Relaxed structures: PbPt2S2Te

Biaxial strain was applied to PbPt2S2Te in the (100) plane. Positive strain is tensile. Indices refer to the conventional cell of the ordered crystal (P-4m2). The atoms and the rest of the lattice relaxed, so that the only stress is the imposed one.

PbPt2S2Te (P-4m2), -0.8% biaxial strain in the (100) plane, relaxed in PBE (VASP):
{"group": "Pmm2", "cell": {"a": 3.591, "b": 3.636, "c": 22.804}, "sites": [["Pb", "1b", 0, 0.5, 0.0887], ["Pb", "1c", 0.5, 0, 0.9113], ["Pt", "1b", 0, 0.5, 0.4347], ["Pt", "1b", 0, 0.5, 0.6975], ["Pt", "1c", 0.5, 0, 0.3025], ["Pt", "1c", 0.5, 0, 0.5654], ["S", "1a", 0, 0, 0.0003], ["S", "1a", 0, 0, 0.3692], ["S", "1a", 0, 0, 0.4998], ["S", "1a", 0, 0, 0.6314], ["Te", "1a", 0, 0, 0.2221], ["Te", "1a", 0, 0, 0.7771]]}

PbPt2S2Te (P-4m2), +0.8% biaxial strain in the (100) plane, relaxed in PBE (VASP):
{"group": "Pmm2", "cell": {"a": 3.606, "b": 3.649, "c": 23.172}, "sites": [["Pb", "1b", 0, 0.5, 0.0879], ["Pb", "1c", 0.5, 0, 0.9126], ["Pt", "1b", 0, 0.5, 0.4354], ["Pt", "1b", 0, 0.5, 0.6951], ["Pt", "1c", 0.5, 0, 0.3047], ["Pt", "1c", 0.5, 0, 0.5645], ["S", "1a", 0, 0, 0.0005], ["S", "1a", 0, 0, 0.3707], ["S", "1a", 0, 0, 0.4997], ["S", "1a", 0, 0, 0.6297], ["Te", "1a", 0, 0, 0.2255], ["Te", "1a", 0, 0, 0.7735]]}

PbPt2S2Te (P-4m2), +1.6% biaxial strain in the (100) plane, relaxed in PBE (VASP):
{"group": "Pmm2", "cell": {"a": 3.594, "b": 3.678, "c": 23.356}, "sites": [["Pb", "1b", 0, 0.5, 0.088], ["Pb", "1c", 0.5, 0, 0.9139], ["Pt", "1b", 0, 0.5, 0.4357], ["Pt", "1b", 0, 0.5, 0.6936], ["Pt", "1c", 0.5, 0, 0.3059], ["Pt", "1c", 0.5, 0, 0.5638], ["S", "1a", 0, 0, 0.0013], ["S", "1a", 0, 0, 0.3717], ["S", "1a", 0, 0, 0.4993], ["S", "1a", 0, 0, 0.6289], ["Te", "1a", 0, 0, 0.2269], ["Te", "1a", 0, 0, 0.771]]}

PbPt2S2Te (P-4m2), +1.6% biaxial strain in the (100) plane, other dimensions held, relaxed in PBE (VASP):
{"group": "Pmm2", "cell": {"a": 3.62, "b": 3.678, "c": 23.356}, "sites": [["Pb", "1b", 0, 0.5, 0.0878], ["Pb", "1c", 0.5, 0, 0.9139], ["Pt", "1b", 0, 0.5, 0.4358], ["Pt", "1b", 0, 0.5, 0.6932], ["Pt", "1c", 0.5, 0, 0.3063], ["Pt", "1c", 0.5, 0, 0.5637], ["S", "1a", 0, 0, 0.0011], ["S", "1a", 0, 0, 0.3718], ["S", "1a", 0, 0, 0.4994], ["S", "1a", 0, 0, 0.6285], ["Te", "1a", 0, 0, 0.2278], ["Te", "1a", 0, 0, 0.7706]]}
